Relaxed structures: HfPtGa6

The amount of Ta in HfPtGa6 was varied, by putting it in place of one Hf atom in cells of 64 and 32 atoms. In each cell the atoms and the lattice relaxed.

HfPtGa6 (R-3m), relaxed in PBEsol:
{"group": "R-3m", "cell": {"a": 8.661, "c": 6.646}, "sites": [["Ga", "18h", 0.0338, 0.5169, 0.3128], ["Hf", "3a", 0, 0, 0], ["Pt", "3b", 0, 0, 0.5]]}

HfPtGa6 (R-3m), relaxed in r2SCAN+SOC:
{"group": "R-3m", "cell": {"a": 8.655, "c": 6.761}, "sites": [["Ga", "18h", 0.0359, 0.518, 0.3167], ["Hf", "3a", 0, 0, 0], ["Pt", "3b", 0, 0, 0.5]]}

HfPtGa6 (R-3m), relaxed in HSE06:
{"group": "R-3m", "cell": {"a": 8.7, "c": 6.757}, "sites": [["Ga", "18h", 0.0355, 0.5178, 0.314], ["Hf", "3a", 0, 0, 0], ["Pt", "3b", 0, 0, 0.5]]}

Ta substituting for Hf in HfPtGa6 (R-3m), 12.5% Ta, relaxed in r2SCAN:
{"group": "R-3m", "cell": {"a": 17.284, "c": 13.514}, "sites": [["Ga", "18h", 0.0731, 0.1461, 0.8324], ["Ga", "18h", 0.075, 0.1501, 0.3215], ["Ga", "18h", 0.0898, 0.1797, 0.0183], ["Ga", "18h", 0.093, 0.1859, 0.5058], ["Ga", "36i", 0.017, 0.2592, 0.6554], ["Ga", "36i", 0.0181, 0.2589, 0.1607], ["Hf", "3b", 0, 0, 0.5], ["Hf", "9d", 0, 0.5, 0.5], ["Hf", "9e", 0, 0.5, 0], ["Pt", "6c", 0, 0, 0.2514], ["Pt", "18h", 0.0009, 0.5004, 0.7484], ["Ta", "3a", 0, 0, 0]]}

Ta substituting for Hf in HfPtGa6 (R-3m), 12.5% Ta, relaxed in PBEsol:
{"group": "R-3m", "cell": {"a": 17.299, "c": 13.252}, "sites": [["Ga", "18h", 0.0739, 0.1478, 0.8282], ["Ga", "18h", 0.0755, 0.151, 0.321], ["Ga", "18h", 0.0895, 0.179, 0.0181], ["Ga", "18h", 0.0923, 0.1847, 0.5093], ["Ga", "36i", 0.0162, 0.2586, 0.6549], ["Ga", "36i", 0.0168, 0.2584, 0.1571], ["Hf", "3b", 0, 0, 0.5], ["Hf", "9d", 0, 0.5, 0.5], ["Hf", "9e", 0, 0.5, 0], ["Pt", "6c", 0, 0, 0.252], ["Pt", "18h", 0.0009, 0.5005, 0.7479], ["Ta", "3a", 0, 0, 0]]}

Ta substituting for Hf in HfPtGa6 (R-3m), 12.5% Ta, relaxed in HSE06:
{"group": "R-3m", "cell": {"a": 17.365, "c": 13.483}, "sites": [["Ga", "18h", 0.0731, 0.1463, 0.8303], ["Ga", "18h", 0.0754, 0.1507, 0.3198], ["Ga", "18h", 0.0895, 0.179, 0.0192], ["Ga", "18h", 0.0931, 0.1862, 0.5069], ["Ga", "36i", 0.0165, 0.2588, 0.6542], ["Ga", "36i", 0.0181, 0.259, 0.1588], ["Hf", "3b", 0, 0, 0.5], ["Hf", "9d", 0, 0.5, 0.5], ["Hf", "9e", 0, 0.5, 0], ["Pt", "6c", 0, 0, 0.2524], ["Pt", "18h", 0.001, 0.5005, 0.7471], ["Ta", "3a", 0, 0, 0]]}

Ta substituting for Hf in HfPtGa6 (R-3m), 25% Ta, relaxed in r2SCAN:
{"group": "R-3m", "cell": {"a": 8.534, "c": 28.022}, "sites": [["Ga", "18h", 0.0212, 0.5106, 0.3176], ["Ga", "18h", 0.0322, 0.5161, 0.5896], ["Ga", "18h", 0.0355, 0.5178, 0.8191], ["Ga", "18h", 0.0359, 0.518, 0.0896], ["Hf", "3b", 0, 0, 0.5], ["Hf", "6c", 0, 0, 0.2755], ["Pt", "6c", 0, 0, 0.1156], ["Pt", "6c", 0, 0, 0.3773], ["Ta", "3a", 0, 0, 0]]}

Ta substituting for Hf in HfPtGa6 (R-3m), 25% Ta, relaxed in PBEsol:
{"group": "R-3m", "cell": {"a": 8.625, "c": 26.534}, "sites": [["Ga", "18h", 0.0248, 0.5124, 0.3238], ["Ga", "18h", 0.0301, 0.5151, 0.8258], ["Ga", "18h", 0.0369, 0.5184, 0.0804], ["Ga", "18h", 0.0382, 0.5191, 0.5816], ["Hf", "3b", 0, 0, 0.5], ["Hf", "6c", 0, 0, 0.2527], ["Pt", "6c", 0, 0, 0.1262], ["Pt", "6c", 0, 0, 0.3729], ["Ta", "3a", 0, 0, 0]]}

Ta substituting for Hf in HfPtGa6 (R-3m), 25% Ta, relaxed in r2SCAN+SOC:
{"group": "R-3m", "cell": {"a": 8.525, "c": 28.049}, "sites": [["Ga", "18h", 0.0211, 0.5106, 0.3175], ["Ga", "18h", 0.0321, 0.516, 0.5897], ["Ga", "18h", 0.0358, 0.5179, 0.0896], ["Ga", "18h", 0.0361, 0.518, 0.8192], ["Hf", "3b", 0, 0, 0.5], ["Hf", "6c", 0, 0, 0.2759], ["Pt", "6c", 0, 0, 0.1154], ["Pt", "6c", 0, 0, 0.3773], ["Ta", "3a", 0, 0, 0]]}

Ta substituting for Hf in HfPtGa6 (R-3m), 25% Ta, relaxed in HSE06:
{"group": "R-3m", "cell": {"a": 8.637, "c": 27.219}, "sites": [["Ga", "18h", 0.0223, 0.5112, 0.3211], ["Ga", "18h", 0.0319, 0.5159, 0.8228], ["Ga", "18h", 0.0377, 0.5189, 0.5844], ["Ga", "18h", 0.0417, 0.5208, 0.0842], ["Hf", "3b", 0, 0, 0.5], ["Hf", "6c", 0, 0, 0.2622], ["Pt", "6c", 0, 0, 0.1229], ["Pt", "6c", 0, 0, 0.3725], ["Ta", "3a", 0, 0, 0]]}
